Relaxed structures: Ag15In4Bi

One point defect at a time was put into Ag15In4Bi: Ag vacancy (site 2 of 6); Ag vacancy (site 3 of 6). The perfect cell has 40 atoms. Its lattice was held, and the atoms relaxed.

Ag15In4Bi (P4/mmm), relaxed in r2SCAN:
{"group": "P4/mmm", "cell": {"a": 4.209, "c": 21.196}, "sites": [["Ag", "1a", 0, 0, 0], ["Ag", "2e", 0, 0.5, 0.5], ["Ag", "2g", 0, 0, 0.2056], ["Ag", "2g", 0, 0, 0.4013], ["Ag", "4i", 0, 0.5, 0.1075], ["Ag", "4i", 0, 0.5, 0.3033], ["Bi", "1c", 0.5, 0.5, 0], ["In", "2h", 0.5, 0.5, 0.2039], ["In", "2h", 0.5, 0.5, 0.4023]]}

Ag15In4Bi (P4/mmm), relaxed in PBEsol:
{"group": "P4/mmm", "cell": {"a": 4.156, "c": 20.989}, "sites": [["Ag", "1a", 0, 0, 0], ["Ag", "2e", 0, 0.5, 0.5], ["Ag", "2g", 0, 0, 0.2055], ["Ag", "2g", 0, 0, 0.4013], ["Ag", "4i", 0, 0.5, 0.1072], ["Ag", "4i", 0, 0.5, 0.3032], ["Bi", "1c", 0.5, 0.5, 0], ["In", "2h", 0.5, 0.5, 0.204], ["In", "2h", 0.5, 0.5, 0.4021]]}

A neutral Ag vacancy (site 2 of 6) in Ag15In4Bi (P4/mmm), 40-atom cell, relaxed in r2SCAN:
{"group": "Fmmm", "cell": {"a": 8.418, "b": 8.418, "c": 42.393}, "sites": [["Ag", "4b", 0, 0, 0.5], ["Ag", "8d", 0.25, 0, 0.25], ["Ag", "8e", 0.25, 0.25, 0], ["Ag", "8i", 0, 0, 0.0967], ["Ag", "8i", 0, 0, 0.1959], ["Ag", "8i", 0, 0, 0.3044], ["Ag", "8i", 0, 0, 0.4026], ["Ag", "16j", 0.25, 0.25, 0.0975], ["Ag", "16j", 0.25, 0.25, 0.1958], ["Ag", "16n", 0.2484, 0, 0.4514], ["Ag", "16n", 0.249, 0, 0.1465], ["Bi", "8c", 0, 0.25, 0.25], ["In", "16m", 0, 0.2428, 0.0468], ["In", "16m", 0, 0.2494, 0.1471]]}

A neutral Ag vacancy (site 2 of 6) in Ag15In4Bi (P4/mmm), 40-atom cell, relaxed in PBEsol:
{"group": "Fmmm", "cell": {"a": 8.312, "b": 8.312, "c": 41.978}, "sites": [["Ag", "4b", 0, 0, 0.5], ["Ag", "8d", 0.25, 0, 0.25], ["Ag", "8e", 0.25, 0.25, 0], ["Ag", "8i", 0, 0, 0.0968], ["Ag", "8i", 0, 0, 0.196], ["Ag", "8i", 0, 0, 0.3042], ["Ag", "8i", 0, 0, 0.4025], ["Ag", "16j", 0.25, 0.25, 0.0975], ["Ag", "16j", 0.25, 0.25, 0.196], ["Ag", "16n", 0.2481, 0, 0.4514], ["Ag", "16n", 0.249, 0, 0.1465], ["Bi", "8c", 0, 0.25, 0.25], ["In", "16m", 0, 0.2426, 0.047], ["In", "16m", 0, 0.2498, 0.1471]]}

A neutral Ag vacancy (site 3 of 6) in Ag15In4Bi (P4/mmm), 40-atom cell, relaxed in r2SCAN:
{"group": "I4mm", "cell": {"a": 5.953, "c": 42.393}, "sites": [["Ag", "2a", 0, 0, 0.0026], ["Ag", "2a", 0, 0, 0.1994], ["Ag", "2a", 0, 0, 0.2993], ["Ag", "2a", 0, 0, 0.3975], ["Ag", "2a", 0, 0, 0.4984], ["Ag", "2a", 0, 0, 0.6027], ["Ag", "2a", 0, 0, 0.7011], ["Ag", "2a", 0, 0, 0.7987], ["Ag", "2a", 0, 0, 0.8973], ["Ag", "8c", 0.2481, 0.2481, 0.0546], ["Ag", "8c", 0.2487, 0.2487, 0.1509], ["Ag", "8c", 0.2488, 0.2488, 0.9466], ["Ag", "8c", 0.2488, 0.2488, 0.2497], ["Ag", "8c", 0.2497, 0.2497, 0.8483], ["Bi", "4b", 0, 0.5, 0.0005], ["In", "4b", 0, 0.5, 0.1021], ["In", "4b", 0, 0.5, 0.2003], ["In", "4b", 0, 0.5, 0.2988], ["In", "4b", 0, 0.5, 0.3982]]}

A neutral Ag vacancy (site 3 of 6) in Ag15In4Bi (P4/mmm), 40-atom cell, relaxed in PBEsol:
{"group": "I4mm", "cell": {"a": 5.877, "c": 41.978}, "sites": [["Ag", "2a", 0, 0, 0.0022], ["Ag", "2a", 0, 0, 0.1996], ["Ag", "2a", 0, 0, 0.2993], ["Ag", "2a", 0, 0, 0.3974], ["Ag", "2a", 0, 0, 0.4987], ["Ag", "2a", 0, 0, 0.6027], ["Ag", "2a", 0, 0, 0.701], ["Ag", "2a", 0, 0, 0.7988], ["Ag", "2a", 0, 0, 0.8973], ["Ag", "8c", 0.2487, 0.2487, 0.0544], ["Ag", "8c", 0.2489, 0.2489, 0.1509], ["Ag", "8c", 0.249, 0.249, 0.2497], ["Ag", "8c", 0.2491, 0.2491, 0.9467], ["Ag", "8c", 0.2498, 0.2498, 0.8483], ["Bi", "4b", 0, 0.5, 0.0005], ["In", "4b", 0, 0.5, 0.1021], ["In", "4b", 0, 0.5, 0.2004], ["In", "4b", 0, 0.5, 0.2989], ["In", "4b", 0, 0.5, 0.3981]]}
